Relaxed structures: RuRhCo

Superlattices of RuRhCo and AgRhCo were built with (010) interfaces. Each has n planes of Ru and then n of Ag, and n was varied. Indices refer to the conventional cell of the ordered crystal (Pmm2). Each stands free: its atoms and lattice relaxed, so the two kinds of layer share one in-plane lattice. The two pure crystals are given unstrained, in the same structure.

RuRhCo (Pmm2), spin-polarized, relaxed in PBEsol (VASP):
{"group": "Pmm2", "cell": {"a": 2.631, "b": 3.644, "c": 7.819}, "sites": [["Co", "1d", 0.5, 0.5, 0.1686], ["Co", "1d", 0.5, 0.5, 0.4954], ["Rh", "1a", 0, 0, 0.3312], ["Rh", "1a", 0, 0, 0.6609], ["Ru", "1a", 0, 0, 0.0051], ["Ru", "1d", 0.5, 0.5, 0.8389]]}
